BaSr3O8 (Immm)

BaSr3O8 was built from BaO2 (I4/mmm) by replacing 75% of the Ba by Sr in an ordered pattern.

Our DFT code relaxed the cell in r2SCAN, with our DFT code's soft PAW datasets, plane waves to 500 eV, Gaussian smearing of 0.02 eV. That geometry also served for the hybrid HSE06 (VASP). A copy was also relaxed with PBEsol (our DFT code).

Computing times, on virtual CPUs of a shared AMD EPYC server
Method | k-points | One run
r2SCAN (our DFT code) | 6×6×6 | 95 s on 1 CPU
PBEsol (our DFT code) | 6×6×6 | 55 s on 1 CPU
r2SCAN+D3(BJ) (our DFT code) | 6×6×6 | 61 s on 1 CPU
HSE06 (VASP) | 3×3×3 | not given
RPA@r2SCAN (VASP) | n/a | not given
One run is the wall time to compute the 12-atom cell from scratch, at fixed geometry with those k-points, plus any analysis of its bands, orbitals and charges, which differs between methods. The RPA's time for a cell covers about twenty starts of its program, on the primitive cell and several k-meshes, which count as one run.

A machine-learned potential finds that this structure, once disturbed, distorts and gains at least 27 meV per atom.

The crystal is orthorhombic (Immm). Its primitive cell in extended XYZ format, in Å:
12
Lattice="3.6193 3.6193 0 0 0 6.7285 1.7987 -5.418 3.3643" pbc="T T T"
O 5.342 -1.723 5.983
O 1.804 -1.804 5.988
O 1.886 1.734 5.983
O 3.614 0.005 2.621
O 5.342 -1.723 7.474
O 1.804 -1.804 7.469
O 1.886 1.734 0.746
O 3.614 0.005 4.107
Sr 0.014 -0.014 6.729
Sr 3.595 -3.595 6.729
Sr 3.614 0.005 6.729
Ba 1.804 -1.804 3.364

Property | r2SCAN | HSE06 | PBEsol
Band gap (eV) | 3.27 | 4.45 | 2.57
Formation energy (eV/atom) | −2.073 | n/a | −1.963
Volume per atom (Å³) | 14.65 | n/a | 14.27
Mean static permittivity | 14.1 | n/a | 17.0
Harmonic-mean electron mass (m_e) | 0.605 | n/a | 0.598
Harmonic-mean hole mass (m_e) | 2.57 | n/a | 2.46

In r2SCAN the gap is direct in this ordered cell; the valence edge is mainly O p; the conduction edge is mainly Sr d and Ba d.

At 0 K, r2SCAN finds it unstable, with imaginary vibration at the zone centre (down to 90i cm⁻¹). The RPA's numerical error is about 5 meV per atom in a crystal with a clear gap and 15 in one without, or at times three times that, so it doesn't resolve smaller differences. In RPA@r2SCAN (VASP), at the r2SCAN geometry, this crystal's formation energy from the elements is −2.143 eV/atom.